Relaxed structures: CaFe2PAs

Films of CaFe2PAs with (100) faces were cut to different thicknesses. Each has the bulk's composition, and bare surfaces. The in-plane lattice was held at the bulk's, and all atoms relaxed.

The (100) surface of CaFe2PAs (I4mm), 5.8 Å film, relaxed in PBE (VASP) (doubtful):
15
Lattice="10.2301 0 0 0 3.8976 0 0 0 16.8976" pbc="T T F"
Ca 0.042 1.949 6.429
As 3.63 1.949 6.365
P 6.67 1.949 6.494
Fe 2.525 0 6.647
Fe 7.556 0 6.664
P 1.429 0 8.449
Ca 5.105 0 8.449
As 8.964 0 8.449
Fe 2.476 1.949 8.449
Fe 7.677 1.949 8.449
Fe 7.556 0 10.233
Fe 2.525 0 10.25
P 6.67 1.949 10.404
Ca 0.042 1.949 10.469
As 3.63 1.949 10.532
